Crystal record: AsGaAl2N4 (P-42m)

This crystal was derived from InGaAl2N4 (P-42m; itself made from GaAl3N4 by substitution) by replacing In by As.

VASP relaxed the cell in PBEsol, with PBE PAW potentials (N, Al, Ga_d, As), a 520 eV cutoff, Gaussian smearing of 0.1 eV. A copy was also relaxed with the machine-learned potential SevenNet-l3i5.

Computing times, on virtual CPUs of a shared server
Method | k-points | One run
PBEsol (VASP) | 8×8×8 | 3.6 min on 1 CPU
SevenNet-l3i5 | n/a | under 1 s on 1 CPU
One run is the wall time to compute the 8-atom cell from scratch, at fixed geometry with those k-points, plus any analysis of its bands, orbitals and charges, which differs between methods.

A machine-learned potential finds that this structure, once disturbed, distorts and gains at least 48 meV per atom. The density of states is a broadened average over interpolated bands, and can be 20% or more from the value at the Fermi level itself.

The crystal is tetragonal (P-42m). Its primitive cell in POSCAR format:
AsGaAl2N4
1.0
4.5449 0 0
0 4.5449 0
0 0 4.5796
N Al Ga As
4 2 1 1
Direct
0.7636 0.7636 0.7248
0.2364 0.2364 0.7248
0.2364 0.7636 0.2752
0.7636 0.2364 0.2752
0 0.5 0.5
0.5 0 0.5
0 0 0
0.5 0.5 0

At 0 K, SevenNet-l3i5 finds it unstable against strain.

Property | PBEsol | SevenNet-l3i5
Formation energy (eV/atom) | −0.538 | −0.523
Volume per atom (Å³) | 11.82 | 12.01
Density of states at E_F (states/eV per atom) | 0.19 | n/a

It has no band gap in PBEsol, and the states at the Fermi level are mainly N p. Local-orbital LDA in the program CP2K disagrees on the formation energy, giving −0.735 eV/atom.